Relaxed structures: Pt4Ni5

In Pt4Ni5, the spins of the Ni atoms were started parallel, alternating in sign from one plane of Ni to the next, or absent. The atoms, the lattice and the sizes of the moments relaxed in each state.

Pt4Ni5 (C2/m), spins alternating (010) planes, relaxed in PBEsol (VASP) (doubtful: the run may have ended in a false, metastable or unconverged electronic or spin state):
{"group": "C2/m", "cell": {"a": 8.278, "b": 3.666, "c": 7.854, "beta": 108.53}, "sites": [["Ni", "2a", 0, 0, 0], ["Ni", "4i", 0.0009, 0, 0.3299], ["Ni", "4i", 0.1674, 0.5, 0.2211], ["Pt", "4i", 0.1577, 0.5, 0.889], ["Pt", "4i", 0.1664, 0.5, 0.5566]]}

Pt4Ni5 (C2/m), no spin, relaxed in PBEsol (VASP):
{"group": "C2/m", "cell": {"a": 8.268, "b": 3.662, "c": 7.857, "beta": 108.42}, "sites": [["Ni", "2a", 0, 0, 0], ["Ni", "4i", 0.0012, 0, 0.33], ["Ni", "4i", 0.168, 0.5, 0.2213], ["Pt", "4i", 0.1575, 0.5, 0.8891], ["Pt", "4i", 0.1663, 0.5, 0.5568]]}
